Computed properties of CsSrSb (P63/mmc)

CsSrSb was built from KSrSb (P63/mmc) by replacing K by Cs.

VASP relaxed the cell in PBEsol, with PBE PAW potentials (Sr_sv, Sb, Cs_sv), a 450 eV cutoff, Gaussian smearing of 0.02 eV. A copy was also relaxed with the hybrid HSE06 (VASP), the machine-learned potential MACE-MPA-0 and r2SCAN (VASP).

Computing times, on virtual CPUs of a shared Intel Xeon server
Method | k-points | One run
PBEsol (VASP) | 5×5×4 | 52 s on 1 CPU
r2SCAN (VASP) | 5×5×4 | 2.6 min on 1 CPU
SCAN+rVV10 (VASP) | 5×5×4 | 1.9 min on 2 CPUs
HSE06 (VASP) | 3×3×3 | 2.5 min on 8 CPUs
HSE12 (VASP) | 3×3×3 | 3 min on 8 CPUs
MACE-MPA-0 | n/a | under 1 s on 1 CPU
One run is the wall time to compute the 6-atom cell from scratch, at fixed geometry with those k-points, plus any analysis of its bands, orbitals and charges, which differs between methods. Semilocal runs correct the energies, forces and stresses of HSE06 (VASP) and HSE12 (VASP) for a coarse k-mesh, and a single run's time leaves them out.

A machine-learned potential finds that this structure, once disturbed, distorts and gains at least 105 meV per atom. Spin-orbit coupling is left out of the properties listed below, though the crystal holds Sb. The HSE06 k-mesh is coarse, which can put its gap about 0.1 eV off.

Hexagonal, P63/mmc (No. 194), with a = 5.984 Å, c = 7.279 Å
Cs 2a (0, 0, 0)
Sr 2c (1/3, 2/3, 1/4)
Sb 2d (2/3, 1/3, 1/4)

Property | PBEsol | HSE06 | MACE-MPA-0 | r2SCAN
Band gap (eV) | 0.40 | 1.02 | n/a | 0.87
Formation energy (eV/atom) | −0.722 | −0.781 | −0.670 | −0.885
Volume per atom (Å³) | 37.62 | 39.45 | 39.08 | 39.55
Bulk modulus (GPa) | 25 | n/a | 25 | 25
Harmonic-mean electron mass (m_e) | 0.338 | 0.356 | n/a | 0.382
Harmonic-mean hole mass (m_e) | 0.13 | 0.17 | n/a | 0.19
Shear modulus (GPa) | 18 | n/a | 16 | 17
Debye temperature from elasticity (K) | 186 | n/a | 178 | 184
Highest TO phonon at Γ (cm⁻¹) | 108 | n/a | 102 | 106

In PBEsol the gap is indirect; the valence edge is mainly Sb p; the conduction edge is mainly Cs d and Sr d.

At 0 K, PBEsol finds no imaginary vibration at the zone centre, though MACE-MPA-0 finds it unstable, with imaginary vibration in a supercell of 48 atoms (down to 26i cm⁻¹).